Relaxed structures: CuZnO2

In CuZnO2, every Zn atom was replaced by Mg or Cd. Each began in the structure of CuZnO2, and the atoms and the lattice relaxed within its symmetry.

CuMgO2 (P4/mmm), unstable to distortion according to a learned potential, relaxed in PBEsol (VASP):
{"group": "P4/mmm", "cell": {"a": 2.762, "c": 7.402}, "sites": [["Cu", "1d", 0.5, 0.5, 0.5], ["Mg", "1c", 0.5, 0.5, 0], ["O", "1a", 0, 0, 0], ["O", "1b", 0, 0, 0.5]]}

CuCdO2 (P4/nmm), held on the lattice of CuZnO2, relaxed in PBEsol (VASP):
{"group": "P4/nmm", "origin": 2, "cell": {"a": 3.865, "c": 6.739}, "sites": [["Cd", "2c", 0.25, 0.25, 0.8569], ["Cu", "2c", 0.25, 0.25, 0.4582], ["O", "2a", 0.25, 0.75, 0], ["O", "2b", 0.25, 0.75, 0.5]]}
